Computed properties of W6ZnSiSe6 (P-6)

W6ZnSiSe6 was derived from W6CdPbSe6 (P-6; itself made from Mo3InSe3 by substitution) by replacing Pb by Si, then replacing Cd by Zn.

PBE: plane-wave DFT (VASP), gave the structure
PET-OMAD-S: machine-learned potential, relaxed for itself

Computing times, on virtual CPUs of a shared server
Method | k-points | One run
PBE (VASP) | 5×5×7 | 2.7 min on 2 CPUs
PET-OMAD-S | n/a | under 1 s on 1 CPU
One run is the wall time to compute the 14-atom cell from scratch, at fixed geometry with those k-points, plus any analysis of its bands, orbitals and charges, which differs between methods.

A machine-learned potential finds that this structure, once disturbed, distorts and gains at least 18 meV per atom. The density of states is a broadened average over interpolated bands, and can be 20% or more from the value at the Fermi level itself.

Property | Method and value
Formation energy (eV/atom) | PBE gives −0.003, PET-OMAD-S gives −0.061
Volume per atom (Å³) | PBE gives 19.60, PET-OMAD-S gives 18.38
Density of states within 0.4 eV of E_F (states/eV per atom) | PBE gives 0.32

It has no band gap in PBE. The tight-binding model GFN1-xTB disagrees on the density of states within 0.4 eV of E_F, giving 0.10 states/eV per atom.

At 0 K, PET-OMAD-S finds it unstable, with imaginary vibration at the zone centre (down to 85i cm⁻¹).

data_W6ZnSiSe6
_symmetry_space_group_name_H-M 'P-6'
_symmetry_Int_Tables_number 174
_cell_length_a 8.299
_cell_length_b 8.299
_cell_length_c 4.6
_cell_angle_alpha 90
_cell_angle_beta 90
_cell_angle_gamma 120
loop_
_atom_site_label
_atom_site_fract_x
_atom_site_fract_y
_atom_site_fract_z
Se1 0.2173 0.2577 0
Se2 0.4487 0.0771 0.5
Zn1 0 0 0.5
W1 0.1211 0.5169 0
W2 0.273 0.4561 0.5
Si1 0.6667 0.3333 0